Relaxed structures: Sr2TiFeO6

In Sr2TiFeO6, one Ti atom in 4 was replaced by In, Sn or Pt. All runs used one cell of 40 atoms, in which the atoms and the lattice relaxed.

In substituting for Ti in Sr2TiFeO6 (P4/mmm), 1 in 4, spin-polarized, relaxed in PBEsol:
40
Lattice="-0.0002 7.7537 -0.0002 -7.7574 0.0002 -0.0001 3.8786 3.8765 7.699" pbc="T T T"
O -1.893 3.867 0.038
O -3.884 5.769 0.033
Fe -1.934 5.807 0.033
O 0.009 5.851 0.031
O -1.976 7.759 0.026
O -5.815 1.933 1.716
O -1.94 1.935 1.84
Sr -3.866 3.874 1.834
Sr 0.004 3.882 1.832
O -5.817 5.82 1.838
Sr -3.857 7.746 1.828
Sr -0.001 7.73 1.828
O -1.943 5.82 1.879
O -0.107 2.308 3.845
O -2.259 3.901 3.842
O -5.49 3.979 3.845
O -0.027 5.516 3.844
Ti -5.768 5.826 3.836
Ti -1.904 5.776 3.842
O -3.883 6.137 3.842
O 1.565 7.654 3.845
O -1.64 7.755 3.843
O -3.785 9.364 3.849
Ti -1.933 9.655 3.832
In 1.931 9.688 3.843
Sr -3.864 3.873 5.849
O -1.945 5.819 5.808
Sr 0.003 3.88 5.852
O 1.942 5.82 5.85
Sr -3.855 7.745 5.855
Sr -0.002 7.731 5.854
O -1.936 9.69 5.851
O 1.936 9.685 5.971
O -1.893 3.868 7.651
O -3.885 5.769 7.658
Fe -1.934 5.807 7.652
Fe 1.949 5.81 7.689
O 0.01 5.851 7.654
O -1.976 7.759 7.66
Fe -1.929 9.686 7.689

Sn substituting for Ti in Sr2TiFeO6 (P4/mmm), 1 in 4, spin-polarized, relaxed in PBEsol:
40
Lattice="0 7.7239 0.0003 -7.7258 0 0.0003 3.8626 3.8623 7.6963" pbc="T T T"
Fe -1.937 1.934 0.006
O -1.909 3.862 0.027
Fe -5.8 5.796 0.007
O -3.872 5.769 0.025
Fe -1.937 5.795 0.036
O -0.002 5.823 0.022
O -1.964 7.73 0.021
O -5.799 1.937 1.812
Sr -3.852 3.88 1.827
Sr -0.022 3.88 1.827
Sr -3.85 7.712 1.827
Sr -0.022 7.712 1.827
O -1.938 1.932 1.877
O -5.801 5.793 1.881
O -1.936 5.797 1.89
Ti 1.933 5.797 3.85
O -0.057 2.268 3.852
O -5.469 3.915 3.86
O -2.226 3.867 3.852
O -0.011 5.509 3.855
Ti -1.931 5.796 3.855
O -3.869 6.082 3.853
O -1.653 7.724 3.855
O 1.587 7.676 3.853
O -3.82 9.322 3.855
Ti -1.938 9.659 3.859
Sn 1.925 9.657 3.855
O -1.939 5.794 5.817
O 1.926 5.799 5.831
O -1.937 9.66 5.828
Sr -3.852 3.882 5.882
Sr -0.019 3.881 5.881
Sr -3.852 7.711 5.882
Sr -0.02 7.709 5.882
O 1.924 9.655 5.898
O -1.91 3.861 7.687
Fe -1.937 5.796 7.674
O -0.004 5.824 7.684
O 3.856 5.768 7.685
O -1.964 7.731 7.682

Pt substituting for Ti in Sr2TiFeO6 (P4/mmm), 1 in 4, spin-polarized, relaxed in PBEsol:
40
Lattice="-0.0004 7.6999 0.0006 -7.6987 0.0004 0 3.8492 3.8504 7.6738" pbc="T T T"
O -1.955 0.019 0.012
O -1.899 3.836 0.008
O -3.868 5.749 0.006
O -7.685 5.805 0.015
Fe -1.927 5.777 0.009
Sr -3.843 3.854 1.831
Sr -0.008 3.86 1.832
Sr -3.847 7.691 1.833
Sr -0.01 7.696 1.833
O -5.78 1.928 1.851
O -1.924 1.931 1.858
O -5.771 5.781 1.86
O -1.932 5.776 1.884
Pt 1.922 1.927 3.834
O -0.033 2.206 3.836
O -5.502 3.885 3.833
O -2.166 3.852 3.835
O 0 5.542 3.829
Ti -5.774 5.771 3.833
Ti -1.928 5.771 3.834
O -3.853 6.018 3.838
O -1.689 7.707 3.831
O 1.645 7.674 3.836
O -3.823 9.353 3.831
Ti -1.927 9.622 3.834
Sr -3.843 3.857 5.836
Sr -0.007 3.862 5.836
O -1.923 5.78 5.783
O 1.918 5.777 5.809
Sr -3.848 7.693 5.835
Sr -0.012 7.696 5.835
O -1.931 9.627 5.808
O 1.925 9.632 5.817
O 3.831 5.75 7.653
Fe -1.928 5.777 7.658
O 0.013 5.805 7.661
Fe 1.922 5.777 7.671
O -1.955 7.719 7.659
Fe -1.927 9.627 7.67
O -1.9 11.537 7.656
